Relaxed structures: TaSiC2

Biaxial strain was applied to TaSiC2 in the (001) plane. Positive strain is tensile. Indices refer to the conventional cell of the ordered crystal (Pm). The atoms and the rest of the lattice relaxed, so that the only stress is the imposed one.

TaSiC2 (Pm), -2% biaxial strain in the (001) plane, relaxed in LDA (GPAW):
{"group": "Pm", "cell": {"a": 5.542, "b": 3.119, "c": 13.363, "beta": 91.65}, "sites": [["C", "1a", 0.3223, 0, 0.2351], ["C", "1a", 0.3619, 0, 0.8561], ["C", "1a", 0.6784, 0, 0.6704], ["C", "1a", 0.9656, 0, 0.0559], ["C", "1a", 0.9836, 0, 0.4341], ["C", "1b", 0.1843, 0.5, 0.6561], ["C", "1b", 0.5138, 0.5, 0.059], ["C", "1b", 0.5346, 0.5, 0.4353], ["C", "1b", 0.8156, 0.5, 0.864], ["C", "1b", 0.8257, 0.5, 0.2436], ["Si", "1a", 0.6785, 0, 0.808], ["Si", "1a", 0.9837, 0, 0.1966], ["Si", "1b", 0.4953, 0.5, 0.1987], ["Si", "1b", 0.8229, 0.5, 0.0032], ["Si", "1b", 0.8419, 0.5, 0.3861], ["Ta", "1a", 0.0002, 0, 0.5936], ["Ta", "1a", 0.3153, 0, 0.0064], ["Ta", "1a", 0.3327, 0, 0.3957], ["Ta", "1b", 0.1641, 0.5, 0.8067], ["Ta", "1b", 0.5128, 0.5, 0.5953]]}

TaSiC2 (Pm), -1% biaxial strain in the (001) plane, relaxed in LDA (GPAW):
{"group": "Pm", "cell": {"a": 5.598, "b": 3.151, "c": 13.258, "beta": 91.42}, "sites": [["C", "1a", 0.3224, 0, 0.2343], ["C", "1a", 0.3633, 0, 0.8566], ["C", "1a", 0.6745, 0, 0.6689], ["C", "1a", 0.9667, 0, 0.055], ["C", "1a", 0.9823, 0, 0.4343], ["C", "1b", 0.1821, 0.5, 0.6559], ["C", "1b", 0.5165, 0.5, 0.0584], ["C", "1b", 0.5314, 0.5, 0.4337], ["C", "1b", 0.8173, 0.5, 0.8625], ["C", "1b", 0.826, 0.5, 0.2438], ["Si", "1a", 0.6797, 0, 0.808], ["Si", "1a", 0.9833, 0, 0.1968], ["Si", "1b", 0.4965, 0.5, 0.1989], ["Si", "1b", 0.8252, 0.5, 0.003], ["Si", "1b", 0.8405, 0.5, 0.3875], ["Ta", "1a", 0.3182, 0, 0.0082], ["Ta", "1a", 0.3309, 0, 0.3961], ["Ta", "1a", 0.9987, 0, 0.5949], ["Ta", "1b", 0.1674, 0.5, 0.8079], ["Ta", "1b", 0.5105, 0.5, 0.5952]]}

TaSiC2 (Pm), +1% biaxial strain in the (001) plane, relaxed in LDA (GPAW):
{"group": "Pm", "cell": {"a": 5.711, "b": 3.214, "c": 13.041, "beta": 91.06}, "sites": [["C", "1a", 0.3234, 0, 0.2325], ["C", "1a", 0.3637, 0, 0.8572], ["C", "1a", 0.6688, 0, 0.6663], ["C", "1a", 0.9683, 0, 0.0535], ["C", "1a", 0.9815, 0, 0.4344], ["C", "1b", 0.1783, 0.5, 0.6545], ["C", "1b", 0.5209, 0.5, 0.0569], ["C", "1b", 0.5263, 0.5, 0.4311], ["C", "1b", 0.8196, 0.5, 0.86], ["C", "1b", 0.8271, 0.5, 0.2444], ["Si", "1a", 0.6802, 0, 0.8085], ["Si", "1a", 0.9828, 0, 0.1972], ["Si", "1b", 0.4996, 0.5, 0.1994], ["Si", "1b", 0.8287, 0.5, 0.0029], ["Si", "1b", 0.8381, 0.5, 0.3905], ["Ta", "1a", 0.3229, 0, 0.0122], ["Ta", "1a", 0.3287, 0, 0.3966], ["Ta", "1a", 0.9959, 0, 0.597], ["Ta", "1b", 0.1716, 0.5, 0.8097], ["Ta", "1b", 0.5072, 0.5, 0.5952]]}

TaSiC2 (Pm), +2% biaxial strain in the (001) plane, relaxed in LDA (GPAW):
{"group": "Pm", "cell": {"a": 5.768, "b": 3.246, "c": 12.93, "beta": 90.91}, "sites": [["C", "1a", 0.3243, 0, 0.2314], ["C", "1a", 0.3631, 0, 0.8574], ["C", "1a", 0.6664, 0, 0.6651], ["C", "1a", 0.969, 0, 0.0528], ["C", "1a", 0.9817, 0, 0.4343], ["C", "1b", 0.1767, 0.5, 0.6535], ["C", "1b", 0.5228, 0.5, 0.0561], ["C", "1b", 0.5241, 0.5, 0.4301], ["C", "1b", 0.8205, 0.5, 0.8589], ["C", "1b", 0.8278, 0.5, 0.2448], ["Si", "1a", 0.6797, 0, 0.8089], ["Si", "1a", 0.9826, 0, 0.1976], ["Si", "1b", 0.5014, 0.5, 0.1996], ["Si", "1b", 0.83, 0.5, 0.003], ["Si", "1b", 0.8371, 0.5, 0.3921], ["Ta", "1a", 0.3248, 0, 0.0144], ["Ta", "1a", 0.3281, 0, 0.3965], ["Ta", "1a", 0.9944, 0, 0.598], ["Ta", "1b", 0.1728, 0.5, 0.8103], ["Ta", "1b", 0.506, 0.5, 0.5953]]}

TaSiC2 (Pm), +2% biaxial strain in the (001) plane, other dimensions held, relaxed in LDA (GPAW):
{"group": "Pm", "cell": {"a": 5.768, "b": 3.246, "c": 13.151, "beta": 91.26}, "sites": [["C", "1a", 0.3246, 0, 0.2336], ["C", "1a", 0.3622, 0, 0.8564], ["C", "1a", 0.669, 0, 0.666], ["C", "1a", 0.9693, 0, 0.0534], ["C", "1a", 0.9828, 0, 0.4349], ["C", "1b", 0.1781, 0.5, 0.6541], ["C", "1b", 0.519, 0.5, 0.0564], ["C", "1b", 0.5258, 0.5, 0.4318], ["C", "1b", 0.8202, 0.5, 0.86], ["C", "1b", 0.8272, 0.5, 0.2447], ["Si", "1a", 0.68, 0, 0.8083], ["Si", "1a", 0.9831, 0, 0.1972], ["Si", "1b", 0.4994, 0.5, 0.1989], ["Si", "1b", 0.8281, 0.5, 0.003], ["Si", "1b", 0.8378, 0.5, 0.3909], ["Ta", "1a", 0.3227, 0, 0.0109], ["Ta", "1a", 0.3296, 0, 0.3972], ["Ta", "1a", 0.996, 0, 0.5975], ["Ta", "1b", 0.1715, 0.5, 0.8092], ["Ta", "1b", 0.507, 0.5, 0.5959]]}
